Relaxed structures: HfPd2Al

In HfPd2Al, every Al atom was replaced by Mg, Si or Zn. Each began in the structure of HfPd2Al, and the atoms and the lattice relaxed within its symmetry.

HfPd2Al (P63/mmc), relaxed in GAM (VASP):
{"group": "P6_3/mmc", "cell": {"a": 4.338, "c": 8.495}, "sites": [["Al", "2a", 0, 0, 0], ["Hf", "2c", "1/3", "2/3", 0.25], ["Pd", "4f", "1/3", "2/3", 0.5846]]}

HfPd2Mg (P63/mmc), relaxed in GAM (VASP):
{"group": "P6_3/mmc", "cell": {"a": 4.451, "c": 8.597}, "sites": [["Hf", "2c", "1/3", "2/3", 0.25], ["Mg", "2a", 0, 0, 0], ["Pd", "4f", "1/3", "2/3", 0.5881]]}

HfPd2Mg (P63/mmc), relaxed in LAK (VASP):
{"group": "P6_3/mmc", "cell": {"a": 4.411, "c": 8.692}, "sites": [["Hf", "2c", "1/3", "2/3", 0.25], ["Mg", "2a", 0, 0, 0], ["Pd", "4f", "1/3", "2/3", 0.5902]]}

HfPd2Si (P63/mmc), relaxed in PBEsol (our DFT code):
{"group": "P6_3/mmc", "cell": {"a": 4.182, "c": 8.449}, "sites": [["Hf", "2c", "1/3", "2/3", 0.25], ["Pd", "4f", "1/3", "2/3", 0.5854], ["Si", "2a", 0, 0, 0]]}

HfPd2Si (P63/mmc), relaxed in GAM (VASP):
{"group": "P6_3/mmc", "cell": {"a": 4.22, "c": 8.451}, "sites": [["Hf", "2c", "1/3", "2/3", 0.25], ["Pd", "4f", "1/3", "2/3", 0.583], ["Si", "2a", 0, 0, 0]]}

HfPd2Si (P63/mmc), relaxed in LAK (VASP):
{"group": "P6_3/mmc", "cell": {"a": 4.24, "c": 8.638}, "sites": [["Hf", "2c", "1/3", "2/3", 0.25], ["Pd", "4f", "1/3", "2/3", 0.5861], ["Si", "2a", 0, 0, 0]]}

HfPd2Zn (P63/mmc), relaxed in PBEsol (our DFT code):
{"group": "P6_3/mmc", "cell": {"a": 4.244, "c": 8.421}, "sites": [["Hf", "2c", "1/3", "2/3", 0.25], ["Pd", "4f", "1/3", "2/3", 0.5878], ["Zn", "2a", 0, 0, 0]]}

HfPd2Zn (P63/mmc), relaxed in GAM (VASP):
{"group": "P6_3/mmc", "cell": {"a": 4.371, "c": 8.506}, "sites": [["Hf", "2c", "1/3", "2/3", 0.25], ["Pd", "4f", "1/3", "2/3", 0.5861], ["Zn", "2a", 0, 0, 0]]}

HfPd2Zn (P63/mmc), relaxed in LAK (VASP):
{"group": "P6_3/mmc", "cell": {"a": 4.332, "c": 8.644}, "sites": [["Hf", "2c", "1/3", "2/3", 0.25], ["Pd", "4f", "1/3", "2/3", 0.589], ["Zn", "2a", 0, 0, 0]]}

HfPd2Si (P63/mmc), held on the lattice of HfPd2Al, relaxed in r2SCAN (our DFT code):
{"group": "P6_3/mmc", "cell": {"a": 4.265, "c": 8.539}, "sites": [["Hf", "2c", "1/3", "2/3", 0.25], ["Pd", "4f", "1/3", "2/3", 0.585], ["Si", "2a", 0, 0, 0]]}

HfPd2Si (P63/mmc), held on the lattice of HfPd2Al, relaxed in PBEsol (our DFT code):
{"group": "P6_3/mmc", "cell": {"a": 4.252, "c": 8.461}, "sites": [["Hf", "2c", "1/3", "2/3", 0.25], ["Pd", "4f", "1/3", "2/3", 0.5846], ["Si", "2a", 0, 0, 0]]}

HfPd2Si (P63/mmc), held on the lattice of HfPd2Al, relaxed in GAM (VASP):
{"group": "P6_3/mmc", "cell": {"a": 4.338, "c": 8.496}, "sites": [["Hf", "2c", "1/3", "2/3", 0.25], ["Pd", "4f", "1/3", "2/3", 0.5815], ["Si", "2a", 0, 0, 0]]}

HfPd2Si (P63/mmc), held on the lattice of HfPd2Al, relaxed in LAK (VASP):
{"group": "P6_3/mmc", "cell": {"a": 4.314, "c": 8.655}, "sites": [["Hf", "2c", "1/3", "2/3", 0.25], ["Pd", "4f", "1/3", "2/3", 0.5853], ["Si", "2a", 0, 0, 0]]}
